Crystal record: Pb2ZrSiO6 (Amm2)

This crystal was built from Ge2ZrTiO6 (Amm2; itself made from PbZrO3 by substitution) by replacing Ti by Nb, then replacing Nb by Si, then replacing Ge by Pb.

Method
The geometry is from r2SCAN (VASP, 520 eV cutoff) under symmetry constraints. Single-point runs followed with the hybrid HSE06@PBE (GPAW). Values from PBE (VASP) follow a separate relaxation.

Computing times, on virtual CPUs of a shared server
Method | k-points | One run
r2SCAN (VASP) | 4×7×7 | not given
r2SCAN (GPAW) | 4×7×7 | 5.5 min on 8 CPUs
PBE (VASP) | 4×7×7 | not given
r2SCAN+rVV10 (VASP) | 4×7×7 | not given
HSE06@PBE (GPAW) | 2×4×4 | 2.7 min on 4 CPUs
One run is the wall time to compute the 10-atom cell from scratch, at fixed geometry with those k-points, plus any analysis of its bands, orbitals and charges, which differs between methods.

Spin-orbit coupling is left out of the properties listed below, though the crystal holds Pb.

Properties
Property | Method and value
Band gap (eV) | r2SCAN gives 2.79, HSE06@PBE gives 3.28, PBE gives 2.39
Formation energy (eV/atom) | r2SCAN gives −2.502, PBE gives −2.257
Volume per atom (Å³) | r2SCAN gives 13.44, PBE gives 13.88
Harmonic-mean electron mass (m_e) | r2SCAN gives 0.319, PBE gives 0.327
Harmonic-mean hole mass (m_e) | r2SCAN gives 0.50, PBE gives 0.52

In r2SCAN the gap is direct; the valence edge is mainly O p and Pb s; the conduction edge is mainly Pb p.

Stability
At 0 K, the machine-learned potential MACE-MPA-0 finds no imaginary vibration in a supercell of 40 atoms.

Structure
The crystal is orthorhombic, Amm2 (No. 38), with a = 7.215 Å, b = 5.951 Å, c = 6.259 Å. Its sites are O 4d (0, 0.232, 0.317), 4c (0.212, 0, 0.565), 4e (1/2, 0.257, 0.292); Si 2a (0, 0, 0.455); Pb 4c (0.232, 0, 0.953); Zr 2b (1/2, 0, 0.504). Zr has 6 O at 2.03 to 2.31 Å; Si has 4 O at 1.63 to 1.68 Å; Pb has 5 O at 2.43 to 2.62 Å.